Relaxed structures: TaSbO5

Biaxial strain was applied to TaSbO5 in the (001) plane. Positive strain is tensile. The atoms and the rest of the lattice relaxed, so that the only stress is the imposed one.

TaSbO5 (P2/m), +0.8% biaxial strain in the (001) plane, relaxed in PBE (Quantum ESPRESSO):
{"group": "P2/m", "cell": {"a": 6.876, "b": 3.889, "c": 7.78, "beta": 107.03}, "sites": [["O", "1d", 0.5, 0, 0], ["O", "1g", 0.5, 0, 0.5], ["O", "2m", 0.1222, 0, 0.6602], ["O", "2m", 0.1262, 0, 0.1554], ["O", "2n", 0.1968, 0.5, 0.427], ["O", "2n", 0.2102, 0.5, 0.9309], ["Sb", "2m", 0.2057, 0, 0.4283], ["Ta", "2m", 0.211, 0, 0.9328]]}

TaSbO5 (P2/m), +1.6% biaxial strain in the (001) plane, relaxed in PBE (Quantum ESPRESSO):
{"group": "P2/m", "cell": {"a": 6.931, "b": 3.92, "c": 7.757, "beta": 107.73}, "sites": [["O", "1d", 0.5, 0, 0], ["O", "1g", 0.5, 0, 0.5], ["O", "2m", 0.1219, 0, 0.6617], ["O", "2m", 0.1246, 0, 0.1566], ["O", "2n", 0.1981, 0.5, 0.4324], ["O", "2n", 0.2121, 0.5, 0.9359], ["Sb", "2m", 0.2064, 0, 0.4304], ["Ta", "2m", 0.212, 0, 0.935]]}

TaSbO5 (P2/m), +2.4% biaxial strain in the (001) plane, relaxed in PBE (Quantum ESPRESSO):
{"group": "P2/m", "cell": {"a": 6.986, "b": 3.951, "c": 7.733, "beta": 108.34}, "sites": [["O", "1d", 0.5, 0, 0], ["O", "1g", 0.5, 0, 0.5], ["O", "2m", 0.1216, 0, 0.663], ["O", "2m", 0.123, 0, 0.1575], ["O", "2n", 0.1994, 0.5, 0.4368], ["O", "2n", 0.214, 0.5, 0.94], ["Sb", "2m", 0.2073, 0, 0.4324], ["Ta", "2m", 0.2131, 0, 0.9372]]}

TaSbO5 (P2/m), +2.4% biaxial strain in the (001) plane, other dimensions held, relaxed in PBE (Quantum ESPRESSO):
{"group": "P2/m", "cell": {"a": 6.985, "b": 3.951, "c": 7.816, "beta": 106.58}, "sites": [["O", "1d", 0.5, 0, 0], ["O", "1g", 0.5, 0, 0.5], ["O", "2m", 0.1203, 0, 0.66], ["O", "2m", 0.1239, 0, 0.1533], ["O", "2n", 0.1973, 0.5, 0.4255], ["O", "2n", 0.2132, 0.5, 0.9308], ["Sb", "2m", 0.2066, 0, 0.4274], ["Ta", "2m", 0.2132, 0, 0.9325]]}
